Relaxed structures: Fe2Co5Si

Films of Fe2Co5Si with (100) faces were cut to different thicknesses. Each has the bulk's composition, and bare surfaces. Indices refer to the conventional cell of the ordered crystal (Pbam). The in-plane lattice was held at the bulk's, and all atoms relaxed.

Fe2Co5Si (Pbam), spin-polarized, relaxed in PBEsol:
{"group": "Pbam", "cell": {"a": 4.812, "b": 9.44, "c": 3.709}, "sites": [["Co", "2b", 0, 0, 0.5], ["Co", "4g", 0.1819, 0.3893, 0], ["Co", "4h", 0.0905, 0.746, 0.5], ["Fe", "4g", 0.1757, 0.1364, 0], ["Si", "2d", 0, 0.5, 0.5]]}

The (100) surface of Fe2Co5Si (Pbam), 4.8 Å film, spin-polarized, relaxed in r2SCAN:
16
Lattice="9.4348 0 0 0 3.8671 0 0 0 17.1561" pbc="T T F"
Co 3.552 0 6.502
Fe 1.097 0 6.955
Si 4.734 1.934 6.952
Co 7.194 1.934 7.115
Co 2.415 1.934 7.706
Co 5.811 0 7.796
Co 0.033 1.934 7.831
Fe 8.186 0 8.32
Fe 3.468 0 8.836
Co 4.75 1.934 9.325
Co 1.094 0 9.36
Co 7.133 1.934 9.45
Co 2.477 1.934 10.041
Fe 5.815 0 10.201
Si 0.016 1.934 10.204
Co 8.269 0 10.654

The (100) surface of Fe2Co5Si (Pbam), 4.8 Å film, spin-polarized, relaxed in PBEsol:
16
Lattice="9.4397 0 0 0 3.7093 0 0 0 17.1561" pbc="T T F"
Co 3.554 0 6.62
Fe 1.162 0 6.773
Co 7.159 1.855 7.062
Si 4.736 1.855 7.201
Co 0.017 1.855 7.634
Co 2.368 1.855 7.761
Co 5.84 0 8.03
Fe 8.202 0 8.208
Fe 3.482 0 8.948
Co 1.12 0 9.126
Co 7.088 1.855 9.395
Co 4.736 1.855 9.522
Si 0.016 1.855 9.955
Co 2.439 1.855 10.094
Fe 5.882 0 10.383
Co 8.274 0 10.537

The (100) surface of Fe2Co5Si (Pbam), 7.2 Å film, spin-polarized, relaxed in r2SCAN:
24
Lattice="9.4348 0 0 0 3.8671 0 0 0 19.562" pbc="T T F"
Fe 0.712 0 6.495
Co 3.126 0 6.801
Co 6.792 1.934 7.096
Si 4.372 1.934 7.411
Co 9.099 1.934 7.436
Co 2.006 1.934 7.654
Co 5.626 0 8.008
Fe 8.031 0 8.289
Co 0.988 0 8.814
Fe 3.41 0 9.127
Co 7.099 1.934 9.394
Si 0 1.934 9.781
Co 4.717 1.934 9.781
Co 2.336 1.934 10.168
Fe 6.025 0 10.435
Co 8.447 0 10.748
Fe 1.404 0 11.273
Co 3.809 0 11.554
Co 7.429 1.934 11.908
Co 0.336 1.934 12.126
Si 5.063 1.934 12.151
Co 2.643 1.934 12.466
Co 6.309 0 12.761
Fe 8.723 0 13.067

The (100) surface of Fe2Co5Si (Pbam), 7.2 Å film, spin-polarized, relaxed in PBEsol:
24
Lattice="9.4397 0 0 0 3.7093 0 0 0 19.562" pbc="T T F"
Fe 1.194 0 6.638
Co 3.601 0 6.638
Co 7.035 1.855 7.056
Si 4.683 1.855 7.42
Co 9.382 1.855 7.47
Co 2.31 1.855 7.714
Co 5.774 0 8.213
Fe 8.132 0 8.156
Co 1.04 0 8.935
Fe 3.426 0 8.949
Co 7.111 1.855 9.368
Si 0 1.855 9.781
Co 4.72 1.855 9.781
Co 2.329 1.855 10.194
Fe 6.013 0 10.613
Co 8.4 0 10.627
Co 3.666 0 11.349
Fe 1.308 0 11.406
Co 7.13 1.855 11.848
Co 0.058 1.855 12.092
Si 4.757 1.855 12.143
Co 2.405 1.855 12.506
Co 5.839 0 12.924
Fe 8.246 0 12.924

The (100) surface of Fe2Co5Si (Pbam), 9.6 Å film, spin-polarized, relaxed in r2SCAN:
32
Lattice="9.4348 0 0 0 3.8671 0 0 0 21.968" pbc="T T F"
Fe 0.899 0 6.465
Co 3.296 0 6.78
Co 6.937 1.934 7.052
Co 9.265 1.934 7.367
Si 4.543 1.934 7.476
Co 2.177 1.934 7.65
Co 5.805 0 8.045
Fe 8.198 0 8.198
Co 1.175 0 8.786
Fe 3.576 0 9.106
Co 7.271 1.934 9.297
Si 0.183 1.934 9.735
Co 4.918 1.934 9.857
Co 2.485 1.934 10.235
Fe 6.172 0 10.621
Co 8.58 0 10.558
Fe 1.454 0 11.347
Co 3.863 0 11.41
Co 7.202 1.934 11.733
Co 0.201 1.934 12.111
Si 4.9 1.934 12.233
Co 2.553 1.934 12.671
Fe 8.294 0 12.862
Co 5.892 0 13.182
Fe 3.481 0 13.77
Co 1.088 0 13.923
Co 6.894 1.934 14.318
Si 9.26 1.934 14.492
Co 4.547 1.934 14.601
Co 2.219 1.934 14.916
Co 8.013 0 15.188
Fe 5.616 0 15.503

The (100) surface of Fe2Co5Si (Pbam), 9.6 Å film, spin-polarized, relaxed in PBEsol:
32
Lattice="9.4397 0 0 0 3.7093 0 0 0 21.968" pbc="T T F"
Fe 1.183 0 6.642
Co 3.597 0 6.642
Co 7.039 1.855 7.04
Si 4.692 1.855 7.431
Co 9.388 1.855 7.511
Co 2.313 1.855 7.71
Co 5.804 0 8.212
Fe 8.157 0 8.155
Co 1.064 0 8.932
Fe 3.452 0 8.936
Co 7.173 1.855 9.339
Si 0.047 1.855 9.831
Co 4.763 1.855 9.796
Co 2.369 1.855 10.191
Fe 6.046 0 10.602
Co 8.429 0 10.65
Co 3.709 0 11.318
Fe 1.326 0 11.366
Co 7.089 1.855 11.777
Si 4.767 1.855 12.137
Co 0.043 1.855 12.172
Co 2.454 1.855 12.629
Co 5.784 0 13.036
Fe 8.172 0 13.032
Co 1.084 0 13.756
Fe 3.437 0 13.813
Co 7.033 1.855 14.258
Co 4.668 1.855 14.457
Si 9.412 1.855 14.537
Co 2.319 1.855 14.928
Fe 5.903 0 15.326
Co 8.317 0 15.326

The (100) surface of Fe2Co5Si (Pbam), 12.0 Å film, spin-polarized, relaxed in r2SCAN:
40
Lattice="9.4348 0 0 0 3.8671 0 0 0 24.374" pbc="T T F"
Fe 0.63 0 6.513
Co 3.047 0 6.775
Co 6.71 1.934 7.02
Si 4.3 1.934 7.421
Co 9.017 1.934 7.433
Co 1.93 1.934 7.683
Co 5.54 0 8.01
Fe 7.938 0 8.252
Co 0.887 0 8.828
Fe 3.299 0 9.095
Co 6.999 1.934 9.283
Co 4.609 1.934 9.797
Si 9.321 1.934 9.815
Co 2.215 1.934 10.255
Fe 5.87 0 10.497
Co 8.282 0 10.672
Fe 1.2 0 11.295
Co 3.606 0 11.422
Co 7.012 1.934 11.638
Co 0 1.934 12.187
Si 4.717 1.934 12.187
Co 2.423 1.934 12.736
Co 5.829 0 12.952
Fe 8.234 0 13.079
Co 1.152 0 13.702
Fe 3.565 0 13.877
Co 7.22 1.934 14.119
Si 0.114 1.934 14.559
Co 4.826 1.934 14.577
Co 2.435 1.934 15.091
Fe 6.136 0 15.279
Co 8.548 0 15.546
Fe 1.496 0 16.122
Co 3.895 0 16.364
Co 7.505 1.934 16.691
Co 0.417 1.934 16.941
Si 5.135 1.934 16.953
Co 2.725 1.934 17.354
Co 6.388 0 17.599
Fe 8.805 0 17.861

The (100) surface of Fe2Co5Si (Pbam), 12.0 Å film, spin-polarized, relaxed in PBEsol:
40
Lattice="9.4397 0 0 0 3.7093 0 0 0 24.374" pbc="T T F"
Fe 1.157 0 6.633
Co 3.584 0 6.646
Co 7.021 1.855 7.039
Si 4.675 1.855 7.452
Co 9.364 1.855 7.512
Co 2.29 1.855 7.694
Co 5.793 0 8.218
Fe 8.142 0 8.157
Co 1.054 0 8.924
Fe 3.444 0 8.934
Co 7.169 1.855 9.335
Si 0.044 1.855 9.843
Co 4.766 1.855 9.825
Co 2.376 1.855 10.171
Fe 6.024 0 10.612
Co 8.407 0 10.651
Fe 1.309 0 11.344
Co 3.689 0 11.311
Co 7.038 1.855 11.754
Co 0 1.855 12.187
Si 4.72 1.855 12.187
Co 2.402 1.855 12.62
Fe 8.131 0 13.03
Co 5.751 0 13.063
Co 1.032 0 13.723
Fe 3.416 0 13.762
Co 7.064 1.855 14.203
Co 4.674 1.855 14.549
Si 9.396 1.855 14.531
Co 2.271 1.855 15.039
Fe 5.995 0 15.44
Co 8.386 0 15.45
Fe 1.297 0 16.217
Co 3.646 0 16.156
Co 7.15 1.855 16.68
Co 0.075 1.855 16.862
Si 4.765 1.855 16.922
Co 2.419 1.855 17.335
Co 5.856 0 17.728
Fe 8.283 0 17.741
